Relaxed structures: SiC

In SiC, one C atom in 16 (site 1 of 2) was replaced by S or Cl. All runs used one cell of 32 atoms, in which the atoms and the lattice relaxed.

S substituting for C (site 1 of 2) in SiC (P63mc), 1 in 16, relaxed in r2SCAN (VASP):
{"group": "P3m1", "cell": {"a": 6.219, "c": 10.216}, "sites": [["C", "1a", 0, 0, 0.3132], ["C", "1b", "1/3", "2/3", 0.0626], ["C", "1c", "2/3", "1/3", 0.5623], ["C", "3d", 0.167, 0.334, 0.557], ["C", "3d", 0.3353, 0.1676, 0.0663], ["C", "3d", 0.5002, 0.0004, 0.3122], ["C", "3d", 0.5059, 0.0117, 0.8188], ["S", "1a", 0, 0, 0.8087], ["Si", "1a", 0, 0, 0.0198], ["Si", "1a", 0, 0, 0.5005], ["Si", "1b", "1/3", "2/3", 0.25], ["Si", "1c", "2/3", "1/3", 0.7523], ["Si", "3d", 0.2046, 0.4091, 0.7369], ["Si", "3d", 0.3344, 0.1672, 0.2522], ["Si", "3d", 0.5004, 0.0009, 0.0016], ["Si", "3d", 0.5005, 0.0009, 0.4971]]}

S substituting for C (site 1 of 2) in SiC (P63mc), 1 in 16, relaxed in PBEsol (VASP):
{"group": "P3m1", "cell": {"a": 6.223, "c": 10.219}, "sites": [["C", "1a", 0, 0, 0.313], ["C", "1b", "1/3", "2/3", 0.0626], ["C", "1c", "2/3", "1/3", 0.5624], ["C", "3d", 0.1669, 0.3338, 0.557], ["C", "3d", 0.3356, 0.1678, 0.0663], ["C", "3d", 0.5001, 0.0003, 0.3122], ["C", "3d", 0.5058, 0.0115, 0.8187], ["S", "1a", 0, 0, 0.8084], ["Si", "1a", 0, 0, 0.0204], ["Si", "1a", 0, 0, 0.5002], ["Si", "1b", "1/3", "2/3", 0.25], ["Si", "1c", "2/3", "1/3", 0.752], ["Si", "3d", 0.2037, 0.4075, 0.7368], ["Si", "3d", 0.3344, 0.1672, 0.2523], ["Si", "3d", 0.5004, 0.0009, 0.0017], ["Si", "3d", 0.5005, 0.001, 0.4973]]}

S substituting for C (site 1 of 2) in SiC (P63mc), 1 in 16, relaxed in TM (VASP):
{"group": "P3m1", "cell": {"a": 6.201, "c": 10.188}, "sites": [["C", "1a", 0, 0, 0.3128], ["C", "1b", "1/3", "2/3", 0.0627], ["C", "1c", "2/3", "1/3", 0.5625], ["C", "3d", 0.1667, 0.3333, 0.5568], ["C", "3d", 0.3358, 0.1679, 0.0664], ["C", "3d", 0.5001, 0.0003, 0.3123], ["C", "3d", 0.506, 0.0119, 0.8189], ["S", "1a", 0, 0, 0.8084], ["Si", "1a", 0, 0, 0.0205], ["Si", "1a", 0, 0, 0.4998], ["Si", "1b", "1/3", "2/3", 0.2501], ["Si", "1c", "2/3", "1/3", 0.7519], ["Si", "3d", 0.2042, 0.4083, 0.7367], ["Si", "3d", 0.3345, 0.1672, 0.2523], ["Si", "3d", 0.5004, 0.0008, 0.0017], ["Si", "3d", 0.5004, 0.0009, 0.4974]]}

Cl substituting for C (site 1 of 2) in SiC (P63mc), 1 in 16, relaxed in r2SCAN (VASP):
{"group": "P3m1", "cell": {"a": 6.24, "c": 10.206}, "sites": [["C", "1a", 0, 0, 0.3114], ["C", "1b", "1/3", "2/3", 0.0626], ["C", "1c", "2/3", "1/3", 0.5613], ["C", "3d", 0.0004, 0.5002, 0.3114], ["C", "3d", 0.1663, 0.3327, 0.5561], ["C", "3d", 0.337, 0.1685, 0.0666], ["C", "3d", 0.5053, 0.0106, 0.8174], ["Cl", "1a", 0, 0, 0.818], ["Si", "1a", 0, 0, 0.0372], ["Si", "1a", 0, 0, 0.4982], ["Si", "1b", "1/3", "2/3", 0.251], ["Si", "1c", "2/3", "1/3", 0.7491], ["Si", "3d", 0.001, 0.5005, 0.0026], ["Si", "3d", 0.209, 0.4179, 0.7318], ["Si", "3d", 0.3363, 0.1681, 0.2547], ["Si", "3d", 0.5014, 0.0028, 0.4951]]}

Cl substituting for C (site 1 of 2) in SiC (P63mc), 1 in 16, relaxed in PBEsol (VASP):
{"group": "P3m1", "cell": {"a": 6.244, "c": 10.204}, "sites": [["C", "1a", 0, 0, 0.3106], ["C", "1b", "1/3", "2/3", 0.0627], ["C", "1c", "2/3", "1/3", 0.5613], ["C", "3d", 0.0005, 0.5003, 0.3113], ["C", "3d", 0.1662, 0.3324, 0.5559], ["C", "3d", 0.3377, 0.1688, 0.0665], ["C", "3d", 0.5053, 0.0106, 0.8174], ["Cl", "1a", 0, 0, 0.8178], ["Si", "1a", 0, 0, 0.0384], ["Si", "1a", 0, 0, 0.4977], ["Si", "1b", "1/3", "2/3", 0.251], ["Si", "1c", "2/3", "1/3", 0.749], ["Si", "3d", 0.0011, 0.5005, 0.0027], ["Si", "3d", 0.208, 0.4161, 0.7321], ["Si", "3d", 0.3366, 0.1683, 0.2546], ["Si", "3d", 0.5013, 0.0026, 0.4953]]}

Cl substituting for C (site 1 of 2) in SiC (P63mc), 1 in 16, relaxed in TM (VASP):
{"group": "P3m1", "cell": {"a": 6.223, "c": 10.171}, "sites": [["C", "1a", 0, 0, 0.3101], ["C", "1b", "1/3", "2/3", 0.0627], ["C", "1c", "2/3", "1/3", 0.5614], ["C", "3d", 0.0007, 0.5003, 0.3114], ["C", "3d", 0.1659, 0.3317, 0.5555], ["C", "3d", 0.3381, 0.1691, 0.0666], ["C", "3d", 0.5054, 0.0108, 0.8176], ["Cl", "1a", 0, 0, 0.8186], ["Si", "1a", 0, 0, 0.0401], ["Si", "1a", 0, 0, 0.4968], ["Si", "1b", "1/3", "2/3", 0.251], ["Si", "1c", "2/3", "1/3", 0.7489], ["Si", "3d", 0.0011, 0.5005, 0.0028], ["Si", "3d", 0.2085, 0.4171, 0.7314], ["Si", "3d", 0.3367, 0.1684, 0.2548], ["Si", "3d", 0.5014, 0.0027, 0.4953]]}
